Computed properties of CaSn4Se6 (Cmm2)

The starting structure is a calculated one from the Alexandria database (agm006094830).

We optimised the atoms and lattice with plane-wave PBEsol in our DFT code, keeping the symmetry. We then ran the hybrid HSE06 (our DFT code) and r2SCAN (VASP) on the result. For comparison we relaxed it with the machine-learned potential PET-OMat-S.

Computing times, on virtual CPUs of a shared AMD EPYC server
Method | k-points | One run
PBEsol (our DFT code) | 6×6×6 | 2.8 min on 1 CPU
r2SCAN (VASP) | 6×6×6 | not given
MS-PBEl (VASP) | 6×6×6 | not given
rMS-RPBEl (VASP) | 6×6×6 | not given
HSE06 (our DFT code) | 6×6×6 | 2.7 min on 12 CPUs
PET-OMat-S | n/a | under 1 s on 1 CPU
One run is the wall time to compute the 11-atom cell from scratch, at fixed geometry with those k-points, plus any analysis of its bands, orbitals and charges, which differs between methods.

The relaxed crystal lies within 0.1 Å of the higher symmetry Cmmm. In a test of crystals so near a higher symmetry, about one in twenty had stopped over 1 meV per atom short of its minimum. HSE06 tends to make a metal's bands too wide and its moments too large, so a GGA is often nearer to measurement. The density of states is a broadened average over interpolated bands, and can be 20% or more from the value at the Fermi level itself.

data_CaSn4Se6
_symmetry_space_group_name_H-M 'Cmm2'
_symmetry_Int_Tables_number 35
_cell_length_a 5.81
_cell_length_b 17.555
_cell_length_c 5.775
_cell_angle_alpha 90
_cell_angle_beta 90
_cell_angle_gamma 90
loop_
_atom_site_label
_atom_site_fract_x
_atom_site_fract_y
_atom_site_fract_z
Ca1 0 0 0.0337
Se1 0 0.1684 0.033
Se2 0 0.3236 0.5327
Se3 0 0.5 0.0359
Se4 0 0 0.5337
Sn1 0 0.1581 0.5329
Sn2 0 0.3461 0.0321

At 0 K, PBEsol finds no imaginary vibration at the zone centre, though PET-OMat-S finds a vibration that is very soft or unstable.

Property | Method and value
Formation energy (eV/atom) | PBEsol gives −0.629, PET-OMat-S gives −0.628
Volume per atom (Å³) | PBEsol gives 26.77, PET-OMat-S gives 28.34
Bulk modulus (GPa) | PBEsol gives 51
Density of states within 0.4 eV of E_F (states/eV per atom) | PBEsol gives 0.45, HSE06 gives 0.31, r2SCAN gives 0.38
Shear modulus (GPa) | PBEsol gives 18
Debye temperature from elasticity (K) | PBEsol gives 201
Highest phonon at Γ (cm⁻¹) | PBEsol gives 208, PET-OMat-S gives 189

It has no band gap in PBEsol, and the states at the Fermi level are mainly Se p and Sn s. It has none in HSE06 either.